Relaxed structures: GeSiO4

One point defect at a time was put into GeSiO4: Ge vacancy; Si-on-Ge antisite; H interstitial. The perfect cell has 24 atoms. Its lattice was held, and the atoms relaxed.

A neutral Ge vacancy in GeSiO4 (Cmmm), 24-atom cell, spin-polarized, relaxed in PBE (VASP):
{"group": "Immm", "cell": {"a": 6.126, "b": 6.202, "c": 11.203}, "sites": [["Ge", "2b", 0, 0.5, 0.5], ["Ge", "4j", 0, 0.5, 0.2376], ["O", "4g", 0, 0.1717, 0], ["O", "4h", 0, 0.1863, 0.5], ["O", "8l", 0, 0.1874, 0.2467], ["O", "8m", 0.2016, 0.5, 0.373], ["O", "8m", 0.2178, 0.5, 0.1272], ["Si", "4i", 0, 0, 0.1266], ["Si", "4i", 0, 0, 0.3751]]}

A neutral Si-on-Ge antisite in GeSiO4 (Cmmm), 24-atom cell, relaxed in PBE (VASP):
{"group": "Immm", "cell": {"a": 6.126, "b": 6.202, "c": 11.203}, "sites": [["Ge", "2b", 0, 0.5, 0.5], ["Ge", "4j", 0, 0.5, 0.2475], ["O", "4g", 0, 0.19, 0], ["O", "4h", 0, 0.1855, 0.5], ["O", "8l", 0, 0.1839, 0.2514], ["O", "8m", 0.1958, 0.5, 0.1181], ["O", "8m", 0.203, 0.5, 0.3741], ["Si", "2d", 0, 0.5, 0], ["Si", "4i", 0, 0, 0.1243], ["Si", "4i", 0, 0, 0.3765]]}

A neutral H interstitial in GeSiO4 (Cmmm), 24-atom cell, relaxed in PBE (VASP):
25
Lattice="0 0 -6.1262 6.2016 0 0 -3.1008 -5.6016 3.0631" pbc="T T T"
O -0.031 -2.745 -4.239
H 1.756 -1.36 -4.179
O 1.907 -1.36 -3.189
Si -3.073 -5.581 -2.999
O -1.913 -4.211 -2.98
Ge 0.042 -4.164 -3.013
O 1.976 -4.202 -3.047
Si 3.16 -2.863 -3.027
Ge -0.169 -1.36 -2.962
O 4.191 -1.36 -2.985
O 0.053 -2.742 -1.754
O 0.065 -5.519 -1.731
O 3.069 -2.794 -1.273
O 3.069 -5.576 -1.176
Si 0.059 -5.458 0.036
O -1.125 -4.119 0.016
Ge 3.182 -1.36 -0.019
O 5.11 -1.36 0.025
Ge 3.143 -4.157 0.05
O 1.187 -4.11 0.083
Si 0.028 -2.74 0.064
O 1.176 -1.36 0.148
O -3.048 -5.579 1.31
O 3.166 -2.802 1.332
O -0.032 -5.527 1.79
